TaBi2 (Pnma)

TaBi2 was derived from HfAs2 (Pnma) by replacing As by Bi, then replacing Hf by Ta.

Structure relaxed by r2SCAN in the program VASP. Also run on that structure: BEEF-vdW (VASP). Relaxed separately: PBEsol (GPAW) and the machine-learned potential PET-OMat-S.

Computing times, on virtual CPUs of a shared Intel Xeon server
Method | k-points | One run
r2SCAN (VASP) | 5×8×4 | not given
r2SCAN (GPAW) | 5×8×4 | 4.7 min on 8 CPUs
PBEsol (GPAW) | 5×8×4 | 3.4 min on 8 CPUs
BEEF-vdW (VASP) | 5×8×4 | not given
TPSS (VASP) | 5×8×4 | not given
PET-OMat-S | n/a | under 1 s on 1 CPU
One run is the wall time to compute the 12-atom cell from scratch, at fixed geometry with those k-points, plus any analysis of its bands, orbitals and charges, which differs between methods.

BEEF-vdW is a GGA with nonlocal correlation for dispersion forces, fitted with surface chemistry in mind. The density of states is a broadened average over interpolated bands, and can be 20% or more from the value at the Fermi level itself.

The crystal is orthorhombic (Pnma). Its primitive cell in extended XYZ format, in Å:
12
Lattice="8.0239 0 0 0 3.8611 0 0 0 9.6046" pbc="T T T"
Bi 4.334 0.965 3.334
Bi 3.69 2.896 6.271
Bi 7.702 2.896 8.136
Bi 0.322 0.965 1.469
Bi 5.101 0.965 8.9
Bi 2.923 2.896 0.705
Bi 6.935 2.896 4.098
Bi 1.089 0.965 5.507
Ta 6.132 0.965 6.157
Ta 1.891 2.896 3.448
Ta 5.903 2.896 1.354
Ta 2.12 0.965 8.25

At 0 K, PET-OMat-S finds it unstable against strain. In r2SCAN it is unstable against its elements.

Property | Method and value
Formation energy (eV/atom) | r2SCAN gives 0.472, PBEsol gives 0.358, PET-OMat-S gives 0.459
Volume per atom (Å³) | r2SCAN gives 24.80, PBEsol gives 24.03, PET-OMat-S gives 25.12
Density of states within 0.4 eV of E_F (states/eV per atom) | r2SCAN gives 0.67, PBEsol gives 0.71, BEEF-vdW gives 0.74

It has no band gap in r2SCAN, and the states at the Fermi level are mainly Ta d.